Relaxed structures: ZnAc2O4

Biaxial strain was applied to ZnAc2O4 in the (001) plane. Positive strain is tensile. Indices refer to the conventional cell of the ordered crystal (I4/mmm). The atoms and the rest of the lattice relaxed, so that the only stress is the imposed one.

ZnAc2O4 (I4/mmm), -1% biaxial strain in the (001) plane, relaxed in HSE06 (VASP):
{"group": "I4/mmm", "cell": {"a": 3.921, "c": 13.339}, "sites": [["Ac", "4e", 0, 0, 0.3634], ["O", "4c", 0, 0.5, 0], ["O", "4e", 0, 0, 0.1783], ["Zn", "2a", 0, 0, 0]]}

ZnAc2O4 (I4/mmm), -1% biaxial strain in the (001) plane, relaxed in PBEsol (VASP):
{"group": "I4/mmm", "cell": {"a": 3.898, "c": 13.295}, "sites": [["Ac", "4e", 0, 0, 0.3634], ["O", "4c", 0, 0.5, 0], ["O", "4e", 0, 0, 0.1781], ["Zn", "2a", 0, 0, 0]]}

ZnAc2O4 (I4/mmm), -1% biaxial strain in the (001) plane, relaxed in r2SCAN (VASP):
{"group": "I4/mmm", "cell": {"a": 3.92, "c": 13.423}, "sites": [["Ac", "4e", 0, 0, 0.3633], ["O", "4c", 0, 0.5, 0], ["O", "4e", 0, 0, 0.178], ["Zn", "2a", 0, 0, 0]]}

ZnAc2O4 (I4/mmm), -0.5% biaxial strain in the (001) plane, relaxed in HSE06 (VASP):
{"group": "I4/mmm", "cell": {"a": 3.94, "c": 13.283}, "sites": [["Ac", "4e", 0, 0, 0.3634], ["O", "4c", 0, 0.5, 0], ["O", "4e", 0, 0, 0.1783], ["Zn", "2a", 0, 0, 0]]}

ZnAc2O4 (I4/mmm), -0.5% biaxial strain in the (001) plane, relaxed in PBEsol (VASP):
{"group": "I4/mmm", "cell": {"a": 3.918, "c": 13.239}, "sites": [["Ac", "4e", 0, 0, 0.3635], ["O", "4c", 0, 0.5, 0], ["O", "4e", 0, 0, 0.178], ["Zn", "2a", 0, 0, 0]]}

ZnAc2O4 (I4/mmm), -0.5% biaxial strain in the (001) plane, relaxed in r2SCAN (VASP):
{"group": "I4/mmm", "cell": {"a": 3.94, "c": 13.367}, "sites": [["Ac", "4e", 0, 0, 0.3633], ["O", "4c", 0, 0.5, 0], ["O", "4e", 0, 0, 0.1779], ["Zn", "2a", 0, 0, 0]]}

ZnAc2O4 (I4/mmm), +0.5% biaxial strain in the (001) plane, relaxed in HSE06 (VASP):
{"group": "I4/mmm", "cell": {"a": 3.98, "c": 13.174}, "sites": [["Ac", "4e", 0, 0, 0.3636], ["O", "4c", 0, 0.5, 0], ["O", "4e", 0, 0, 0.1782], ["Zn", "2a", 0, 0, 0]]}

ZnAc2O4 (I4/mmm), +0.5% biaxial strain in the (001) plane, relaxed in PBEsol (VASP):
{"group": "I4/mmm", "cell": {"a": 3.957, "c": 13.126}, "sites": [["Ac", "4e", 0, 0, 0.3637], ["O", "4c", 0, 0.5, 0], ["O", "4e", 0, 0, 0.1779], ["Zn", "2a", 0, 0, 0]]}

ZnAc2O4 (I4/mmm), +0.5% biaxial strain in the (001) plane, relaxed in r2SCAN (VASP):
{"group": "I4/mmm", "cell": {"a": 3.979, "c": 13.256}, "sites": [["Ac", "4e", 0, 0, 0.3635], ["O", "4c", 0, 0.5, 0], ["O", "4e", 0, 0, 0.1778], ["Zn", "2a", 0, 0, 0]]}

ZnAc2O4 (I4/mmm), +1% biaxial strain in the (001) plane, relaxed in HSE06 (VASP):
{"group": "I4/mmm", "cell": {"a": 4.0, "c": 13.119}, "sites": [["Ac", "4e", 0, 0, 0.3637], ["O", "4c", 0, 0.5, 0], ["O", "4e", 0, 0, 0.1782], ["Zn", "2a", 0, 0, 0]]}

ZnAc2O4 (I4/mmm), +1% biaxial strain in the (001) plane, relaxed in PBEsol (VASP):
{"group": "I4/mmm", "cell": {"a": 3.977, "c": 13.071}, "sites": [["Ac", "4e", 0, 0, 0.3638], ["O", "4c", 0, 0.5, 0], ["O", "4e", 0, 0, 0.1778], ["Zn", "2a", 0, 0, 0]]}

ZnAc2O4 (I4/mmm), +1% biaxial strain in the (001) plane, relaxed in r2SCAN (VASP):
{"group": "I4/mmm", "cell": {"a": 3.999, "c": 13.2}, "sites": [["Ac", "4e", 0, 0, 0.3636], ["O", "4c", 0, 0.5, 0], ["O", "4e", 0, 0, 0.1777], ["Zn", "2a", 0, 0, 0]]}

ZnAc2O4 (I4/mmm), +1% biaxial strain in the (001) plane, other dimensions held, relaxed in HSE06 (VASP):
{"group": "I4/mmm", "cell": {"a": 4.0, "c": 13.227}, "sites": [["Ac", "4e", 0, 0, 0.3636], ["O", "4c", 0, 0.5, 0], ["O", "4e", 0, 0, 0.1785], ["Zn", "2a", 0, 0, 0]]}

ZnAc2O4 (I4/mmm), +1% biaxial strain in the (001) plane, other dimensions held, relaxed in PBEsol (VASP):
{"group": "I4/mmm", "cell": {"a": 3.977, "c": 13.182}, "sites": [["Ac", "4e", 0, 0, 0.3637], ["O", "4c", 0, 0.5, 0], ["O", "4e", 0, 0, 0.1782], ["Zn", "2a", 0, 0, 0]]}

ZnAc2O4 (I4/mmm), +1% biaxial strain in the (001) plane, other dimensions held, relaxed in r2SCAN (VASP):
{"group": "I4/mmm", "cell": {"a": 3.999, "c": 13.313}, "sites": [["Ac", "4e", 0, 0, 0.3635], ["O", "4c", 0, 0.5, 0], ["O", "4e", 0, 0, 0.1781], ["Zn", "2a", 0, 0, 0]]}
